Computed properties of ErV2CoH6 (Amm2)

ErV2CoH6 was modelled from ScV2CoH6 (Amm2; itself made from ZrCoH3 by substitution) by replacing Sc by Er.

How was it computed?
We optimised the atoms and lattice with plane-wave LDA, keeping the symmetry. For comparison we relaxed it with the machine-learned potential PET-OMat-S.

Computing times, on virtual CPUs of a shared Intel Xeon (Granite Rapids) server
Method | k-points | One run
LDA | 7×10×10 | 1.8 min on 8 CPUs
PET-OMat-S | n/a | under 1 s on 1 CPU
One run is the wall time to compute the 10-atom cell from scratch, at fixed geometry with those k-points, plus any analysis of its bands, orbitals and charges, which differs between methods.

A machine-learned potential finds that this structure, once disturbed, distorts and gains at least 38 meV per atom. The density of states is a broadened average over interpolated bands, and can be 20% or more from the value at the Fermi level itself. LDA: Without U the 4f levels lie too near the Fermi level. Bulk ErV2CoH6 was computed with parallel spins. At its relaxed geometry under LDA, the lower of two antiparallel starts ends about 20 meV per magnetic atom lower, so the moment, gap and stability given are not the ground state's.

Where are the atoms?
The crystal is orthorhombic, Amm2 (No. 38), with a = 4.435 Å, b = 3.270 Å, c = 10.207 Å. Its sites are H 2b (1/2, 0, 0.5485), 4c (0.187, 0, 0.1834), 4c (0.202, 0, 0.8098), 2a (0, 0, 0.4536); Er 2b (1/2, 0, 0.3465); V 2b (1/2, 0, 0.0808), 2a (0, 0, 0.6446); Co 2a (0, 0, 0.9396).

What does the calculation predict?
Method | Formation energy (eV/atom) | Spin moment per atom (μB) | Volume per atom (Å³) | Density of states at E_F (states/eV per atom)
LDA | n/a | 0.24 | 7.40 | 1.41
PET-OMat-S | −0.156 | n/a | 8.04 | n/a

It has no band gap in LDA, and the states at the Fermi level are mainly Er f and V d. r2SCAN+rVV10 in a DFT program has no result, as its electronic state failed the program's own checks.

What is known of its stability?
At 0 K, PET-OMat-S finds it unstable, with imaginary vibration at the zone centre (down to 546i cm⁻¹).